Relaxed structures: Pt2STe

Sheets with different numbers of (0001) layers were taken from layered Pt2STe, stacked as in the bulk. Indices refer to the conventional cell of the ordered crystal (R3m). Each sheet stands free in vacuum, and its atoms and in-plane lattice relaxed.

A sheet of Pt2STe (R3m), 1 layer, relaxed in PBE+D3(BJ) (VASP):
4
Lattice="3.7416 0 0 -1.8708 3.2403 0 0 0 16.9331" pbc="T T F"
S 0 0 6.509
Pt 0 2.16 7.387
Pt 1.871 1.08 9.029
Te 0 0 10.468

A sheet of Pt2STe (R3m), 2 layers, relaxed in PBE+D3(BJ) (VASP):
8
Lattice="3.7558 0 0 -1.8779 3.2526 0 0 0 23.3394" pbc="T T F"
S 0 0 6.543
Pt 0 2.168 7.408
Pt 1.878 1.084 9.049
Te 0 0 10.456
S 0 2.168 12.889
Pt 1.878 1.084 13.819
Pt 0 0 15.414
Te 0 2.168 16.834

A sheet of Pt2STe (R3m), 3 layers, relaxed in PBE+D3(BJ) (VASP):
12
Lattice="3.7554 0 0 -1.8777 3.2523 0 0 0 29.7458" pbc="T T F"
S 0 0 6.529
Pt 0 2.168 7.396
Pt 1.878 1.084 9.042
Te 0 0 10.448
S 0 2.168 12.91
Pt 1.878 1.084 13.826
Pt 0 0 15.44
Te 0 2.168 16.837
S 1.878 1.084 19.308
Pt 0 0 20.232
Pt 0 2.168 21.835
Te 1.878 1.084 23.254
